Relaxed structures: YPd5Sn

The amount of Sc in YPd5Sn was varied, by putting it in place of one Y atom in cells of 56 and 28 atoms. In each cell the atoms and the lattice relaxed.

YPd5Sn (P4/mmm), relaxed in PBEsol:
{"group": "P4/mmm", "cell": {"a": 4.061, "c": 7.45}, "sites": [["Pd", "1c", 0.5, 0.5, 0], ["Pd", "4i", 0, 0.5, 0.2736], ["Sn", "1d", 0.5, 0.5, 0.5], ["Y", "1a", 0, 0, 0]]}

YPd5Sn (P4/mmm), relaxed in r2SCAN+D3(BJ):
{"group": "P4/mmm", "cell": {"a": 4.073, "c": 7.452}, "sites": [["Pd", "1c", 0.5, 0.5, 0], ["Pd", "4i", 0, 0.5, 0.275], ["Sn", "1d", 0.5, 0.5, 0.5], ["Y", "1a", 0, 0, 0]]}

YPd5Sn (P4/mmm), relaxed in HSE06:
{"group": "P4/mmm", "cell": {"a": 4.106, "c": 7.455}, "sites": [["Pd", "1c", 0.5, 0.5, 0], ["Pd", "4i", 0, 0.5, 0.2764], ["Sn", "1d", 0.5, 0.5, 0.5], ["Y", "1a", 0, 0, 0]]}

Sc substituting for Y in YPd5Sn (P4/mmm), 12.5% Sc, relaxed in r2SCAN:
{"group": "I4/mmm", "cell": {"a": 11.579, "c": 14.931}, "sites": [["Pd", "8i", 0, 0.2469, 0], ["Pd", "8j", 0, 0.2502, 0.5], ["Pd", "16m", 0.1224, 0.1224, 0.1345], ["Pd", "16m", 0.125, 0.125, 0.3626], ["Pd", "32o", 0.1252, 0.3748, 0.1377], ["Sc", "2a", 0, 0, 0], ["Sn", "16n", 0, 0.2488, 0.2492], ["Y", "2b", 0, 0, 0.5], ["Y", "4c", 0, 0.5, 0], ["Y", "8h", 0.2495, 0.2495, 0]]}

Sc substituting for Y in YPd5Sn (P4/mmm), 12.5% Sc, relaxed in PBEsol:
{"group": "I4/mmm", "cell": {"a": 11.47, "c": 14.853}, "sites": [["Pd", "8i", 0, 0.2471, 0], ["Pd", "8j", 0, 0.2502, 0.5], ["Pd", "16m", 0.1226, 0.1226, 0.134], ["Pd", "16m", 0.125, 0.125, 0.3633], ["Pd", "32o", 0.1252, 0.3748, 0.1371], ["Sc", "2a", 0, 0, 0], ["Sn", "16n", 0, 0.2488, 0.2493], ["Y", "2b", 0, 0, 0.5], ["Y", "4c", 0, 0.5, 0], ["Y", "8h", 0.2496, 0.2496, 0]]}

Sc substituting for Y in YPd5Sn (P4/mmm), 12.5% Sc, relaxed in r2SCAN+D3(BJ):
{"group": "I4/mmm", "cell": {"a": 11.505, "c": 14.854}, "sites": [["Pd", "8i", 0, 0.247, 0], ["Pd", "8j", 0, 0.2502, 0.5], ["Pd", "16m", 0.1225, 0.1225, 0.1346], ["Pd", "16m", 0.125, 0.125, 0.3626], ["Pd", "32o", 0.1252, 0.3748, 0.1377], ["Sc", "2a", 0, 0, 0], ["Sn", "16n", 0, 0.2488, 0.2493], ["Y", "2b", 0, 0, 0.5], ["Y", "4c", 0, 0.5, 0], ["Y", "8h", 0.2495, 0.2495, 0]]}

Sc substituting for Y in YPd5Sn (P4/mmm), 25% Sc, relaxed in r2SCAN:
{"group": "I4/mmm", "cell": {"a": 8.18, "c": 14.872}, "sites": [["Pd", "8h", 0.2463, 0.2463, 0], ["Pd", "16n", 0, 0.245, 0.1352], ["Pd", "16n", 0, 0.2512, 0.3628], ["Sc", "2a", 0, 0, 0], ["Sn", "8f", 0.25, 0.25, 0.25], ["Y", "2b", 0, 0, 0.5], ["Y", "4c", 0, 0.5, 0]]}

Sc substituting for Y in YPd5Sn (P4/mmm), 25% Sc, relaxed in PBEsol:
{"group": "I4/mmm", "cell": {"a": 8.103, "c": 14.8}, "sites": [["Pd", "8h", 0.2466, 0.2466, 0], ["Pd", "16n", 0, 0.2453, 0.1347], ["Pd", "16n", 0, 0.2511, 0.3635], ["Sc", "2a", 0, 0, 0], ["Sn", "8f", 0.25, 0.25, 0.25], ["Y", "2b", 0, 0, 0.5], ["Y", "4c", 0, 0.5, 0]]}

Sc substituting for Y in YPd5Sn (P4/mmm), 25% Sc, relaxed in r2SCAN+D3(BJ):
{"group": "I4/mmm", "cell": {"a": 8.129, "c": 14.791}, "sites": [["Pd", "8h", 0.2464, 0.2464, 0], ["Pd", "16n", 0, 0.2451, 0.1353], ["Pd", "16n", 0, 0.2512, 0.3628], ["Sc", "2a", 0, 0, 0], ["Sn", "8f", 0.25, 0.25, 0.25], ["Y", "2b", 0, 0, 0.5], ["Y", "4c", 0, 0.5, 0]]}

Sc substituting for Y in YPd5Sn (P4/mmm), 25% Sc, relaxed in HSE06:
{"group": "I4/mmm", "cell": {"a": 8.197, "c": 14.796}, "sites": [["Pd", "8h", 0.2466, 0.2466, 0], ["Pd", "16n", 0, 0.2452, 0.136], ["Pd", "16n", 0, 0.2512, 0.3621], ["Sc", "2a", 0, 0, 0], ["Sn", "8f", 0.25, 0.25, 0.25], ["Y", "2b", 0, 0, 0.5], ["Y", "4c", 0, 0.5, 0]]}
